Relaxed structures: Hf2SSeTe2

One point defect at a time was put into Hf2SSeTe2: S vacancy; Hf vacancy (3-fold site). The perfect cell has 24 atoms. Its lattice was held, and the atoms relaxed.

A neutral S vacancy in Hf2SSeTe2 (P3m1), 24-atom cell, relaxed in rev-vdW-DF2 (VASP):
{"group": "P3m1", "cell": {"a": 7.589, "c": 12.826}, "sites": [["Hf", "1c", "2/3", "1/3", 0.4943], ["Hf", "1c", "2/3", "1/3", 0.9854], ["Hf", "3d", 0.1668, 0.3336, 0.4912], ["Hf", "3d", 0.1702, 0.3404, 0.9845], ["S", "3d", 0.0008, 0.5004, 0.8817], ["Se", "1a", 0, 0, 0.3734], ["Se", "3d", 0.5009, 0.0018, 0.3737], ["Te", "1b", "1/3", "2/3", 0.1316], ["Te", "1b", "1/3", "2/3", 0.6373], ["Te", "3d", 0.3298, 0.1649, 0.1289], ["Te", "3d", 0.3308, 0.1654, 0.6387]]}

A neutral Hf vacancy (3-fold site) in Hf2SSeTe2 (P3m1), 24-atom cell, relaxed in rev-vdW-DF2 (VASP):
23
Lattice="7.5889 0 0 -3.7945 6.5722 0 0 0 12.8262" pbc="T T T"
Te 5.437 1.151 1.624
Te 3.731 4.412 1.615
Te -0.18 4.565 1.624
Te 2.465 0.761 1.827
Se 1.911 3.27 4.87
Se 5.688 3.282 4.886
Se -3.779 6.559 4.87
Se 0.015 6.557 4.943
Hf 0.004 2.182 6.37
Hf 3.804 2.186 6.411
Hf -1.894 5.462 6.411
Hf 1.917 5.459 6.39
Te 1.888 1.094 8.28
Te 5.713 1.084 8.274
Te 0.015 4.36 8.274
Te 3.789 4.378 8.295
S 3.74 0.025 11.216
S 5.602 3.332 11.19
S 7.507 0.09 11.39
S 1.773 3.303 11.39
Hf 3.757 2.305 12.346
Hf -2.02 5.443 12.346
Hf 1.894 5.472 12.478
